Crystal record: CsNa2As (R3m)

CsNa2As was derived from CsNa2P (R3m) by replacing P by As.

How was it computed?
VASP relaxed the cell in r2SCAN, with PBE PAW potentials (Na_pv, As, Cs_sv), a 450 eV cutoff, Gaussian smearing of 0.1 eV. That geometry also served for the hybrid HSE06 (VASP). A copy was also relaxed with PBEsol (Quantum ESPRESSO) and the machine-learned potential MACE-MPA-0.

Computing times, on virtual CPUs of a shared Intel Xeon server
Method | k-points | One run
r2SCAN (VASP) | 9×9×9 | not given
PBEsol (Quantum ESPRESSO) | 9×9×9 | 2 min on 2 CPUs
revTPSS (VASP) | 9×9×9 | not given
MS-B86bl (VASP) | 9×9×9 | not given
HSE06 (VASP) | 3×3×3 | not given
MACE-MPA-0 | n/a | under 1 s on 1 CPU
One run is the wall time to compute the 4-atom cell from scratch, at fixed geometry with those k-points, plus any analysis of its bands, orbitals and charges, which differs between methods. Semilocal runs correct the energies, forces and stresses of HSE06 (VASP) for a coarse k-mesh, and a single run's time leaves them out.

The Fermi velocity is from interpolated bands, which at times puts it 10 to 20% too low. The HSE06 k-mesh is coarse, which can put its gap about 0.05 eV off. The density of states is a broadened average over interpolated bands, and can be 20% or more from the value at the Fermi level itself.

Where are the atoms?
The crystal is trigonal (R3m). Its primitive cell in fractional coordinates:
a, b, c = 5.095, 5.095, 7.229 Å; α, β, γ = 90°, 110.63°, 120°
Na 0.6462 0.8231 0.4692
Na 0.0578 0.5289 0.5866
As 0.387 0.1935 0.5805
Cs 0.9991 0.9995 0.9986

What is known of its stability?
At 0 K, PBEsol finds no imaginary vibration at the zone centre.

What does the calculation predict?
Band gap (eV): r2SCAN gives 0.28, HSE06 gives 0.46, PBEsol gives 0.00
Formation energy (eV/atom): r2SCAN gives −0.489, PBEsol gives −0.343, MACE-MPA-0 gives −0.354
Volume per atom (Å³): r2SCAN gives 37.11, PBEsol gives 36.21, MACE-MPA-0 gives 37.17
Bulk modulus (GPa): PBEsol gives 13, MACE-MPA-0 gives 12
Density of states at E_F (states/eV per atom): PBEsol gives 0.26
Shear modulus (GPa): PBEsol gives 7, MACE-MPA-0 gives 8
Highest phonon at Γ (cm⁻¹): PBEsol gives 205, MACE-MPA-0 gives 199
Mean Fermi velocity (10⁵ m/s): PBEsol gives 1.3